Computed properties of CsSnBiI6 (P-31c)

This crystal was modelled from CsSnSbBr6 (P312) by replacing Sb by Bi, then rearranging the Sn and Bi atoms into a pattern of space group P-31c, then replacing Br by I.

Structure relaxed by PBEsol in the program GPAW. Also run on that structure: the hybrid HSE06 (VASP).

Computing times, on virtual CPUs of a shared AMD EPYC server
Method | k-points | One run
PBEsol (GPAW) | 3×3×1 | 5.4 min on 6 CPUs
r2SCAN (VASP) | 3×3×1 | not given
TASK (VASP) | 3×3×1 | not given
r2SCAN50 (VASP) | 2×2×1 | not given
HSE06 (VASP) | 2×2×1 | not given
One run is the wall time to compute the 18-atom cell from scratch, at fixed geometry with those k-points, plus any analysis of its bands, orbitals and charges, which differs between methods.

Spin-orbit coupling is left out of the properties listed below, though the crystal holds Bi and I. The formation energy's elemental references include the I2 molecule.

The crystal is trigonal (P-31c). Its primitive cell in POSCAR format:
CsSnBiI6
1.0
7.9631 0 0
-3.9816 6.8963 0
0 0 16.8449
I Sn Bi Cs
12 2 2 2
Direct
0.3812 0.0173 0.1409
0.374 0.0029 0.6409
0.9978 0.3791 0.1409
0.0123 0.3863 0.6409
0.6361 0.634 0.1409
0.6289 0.6412 0.6409
0.9978 0.634 0.3591
0.0123 0.6412 0.8591
0.6361 0.0173 0.3591
0.6289 0.0029 0.8591
0.3812 0.3791 0.3591
0.374 0.3863 0.8591
0.3384 0.6768 0.25
0.6717 0.3434 0.75
0.3384 0.6768 0.75
0.6717 0.3434 0.25
0.0051 0.0101 0
0.0051 0.0101 0.5

At 0 K, the machine-learned potential PET-OMAD-S+D3(BJ) finds almost no stiffness against one strain.

Band gap (eV): PBEsol gives 2.16, HSE06 gives 2.86
Formation energy (eV/atom): PBEsol gives −0.923
Volume per atom (Å³): PBEsol gives 51.39
Harmonic-mean electron mass (m_e): PBEsol gives 0.565

In PBEsol the gap is indirect; the valence edge is mainly I p and Sn s; the conduction edge is mainly Bi p and I p. r2SCAN50 typically makes a semiconductor's gap 2.2 eV too wide. The hybrid r2SCAN50 in the program VASP disagrees on the band gap, giving 4.94 eV. The machine-learned potential PET-OMAD-S+D3(BJ) disagrees on the volume per atom, giving 45.33 Å³.